Relaxed structures: EuB6

In EuB6, every Eu atom was replaced by Sr, La or Ce. Each began in the structure of EuB6, and the atoms and the lattice relaxed within its symmetry.

EuB6 (Pm-3m), spin-polarized, relaxed in revPBE+U (VASP):
{"group": "Pm-3m", "cell": {"a": 4.207}, "sites": [["B", "6f", 0.2025, 0.5, 0.5], ["Eu", "1a", 0, 0, 0]]}

EuB6 (Pm-3m), spin-polarized, relaxed in r2SCAN (our DFT code):
{"group": "Pm-3m", "cell": {"a": 4.153}, "sites": [["B", "6f", 0.2016, 0.5, 0.5], ["Eu", "1a", 0, 0, 0]]}

SrB6 (Pm-3m), relaxed in revPBE+U (VASP):
{"group": "Pm-3m", "cell": {"a": 4.222}, "sites": [["B", "6f", 0.2032, 0.5, 0.5], ["Sr", "1a", 0, 0, 0]]}

LaB6 (Pm-3m), relaxed in revPBE+U (VASP):
{"group": "Pm-3m", "cell": {"a": 4.174}, "sites": [["B", "6f", 0.1996, 0.5, 0.5], ["La", "1a", 0, 0, 0]]}

LaB6 (Pm-3m), relaxed in r2SCAN (our DFT code):
{"group": "Pm-3m", "cell": {"a": 4.153}, "sites": [["B", "6f", 0.2, 0.5, 0.5], ["La", "1a", 0, 0, 0]]}

CeB6 (Pm-3m), spin-polarized, relaxed in revPBE+U (VASP):
{"group": "Pm-3m", "cell": {"a": 4.138}, "sites": [["B", "6f", 0.1986, 0.5, 0.5], ["Ce", "1a", 0, 0, 0]]}

LaB6 (Pm-3m), held on the lattice of EuB6, relaxed in PBEsol (our DFT code):
{"group": "Pm-3m", "cell": {"a": 4.126}, "sites": [["B", "6f", 0.1996, 0.5, 0.5], ["La", "1a", 0, 0, 0]]}

LaB6 (Pm-3m), held on the lattice of EuB6, relaxed in revPBE+U (VASP):
{"group": "Pm-3m", "cell": {"a": 4.207}, "sites": [["B", "6f", 0.2, 0.5, 0.5], ["La", "1a", 0, 0, 0]]}

LaB6 (Pm-3m), held on the lattice of EuB6, relaxed in r2SCAN (our DFT code):
{"group": "Pm-3m", "cell": {"a": 4.153}, "sites": [["B", "6f", 0.2, 0.5, 0.5], ["La", "1a", 0, 0, 0]]}
